Relaxed structures: SiTe2

In SiTe2, a fraction x of the Si atoms was replaced by Ge. Every composition used one cell of 12 atoms with 4 of these sites, and the atoms and the lattice relaxed.

SiTe2 (P-3m1), relaxed in r2SCAN+rVV10 (our DFT code):
{"group": "P-3m1", "cell": {"a": 3.783, "c": 6.778}, "sites": [["Si", "1a", 0, 0, 0], ["Te", "2d", "1/3", "2/3", 0.7626]]}

SiTe2 (P-3m1), relaxed in SCAN+rVV10 (VASP):
{"group": "P-3m1", "cell": {"a": 3.766, "c": 6.849}, "sites": [["Si", "1a", 0, 0, 0], ["Te", "2d", "1/3", "2/3", 0.766]]}

SiTe2 (P-3m1), relaxed in LDA (CP2K):
{"group": "P-3m1", "cell": {"a": 3.744, "c": 6.646}, "sites": [["Si", "1a", 0, 0, 0], ["Te", "2d", "1/3", "2/3", 0.7565]]}

GeTe2 (P-3m1), relaxed in r2SCAN+rVV10 (our DFT code):
{"group": "P-3m1", "cell": {"a": 4.165, "c": 5.433}, "sites": [["Ge", "1a", 0, 0, 0], ["Te", "2d", "1/3", "2/3", 0.7028]]}

GeTe2 (P-3m1), relaxed in SCAN+rVV10 (VASP):
{"group": "P-3m1", "cell": {"a": 4.203, "c": 5.244}, "sites": [["Ge", "1a", 0, 0, 0], ["Te", "2d", "1/3", "2/3", 0.3036]]}

GeTe2 (P-3m1), relaxed in LDA (CP2K):
{"group": "P-3m1", "cell": {"a": 4.164, "c": 5.332}, "sites": [["Ge", "1a", 0, 0, 0], ["Te", "2d", "1/3", "2/3", 0.701]]}
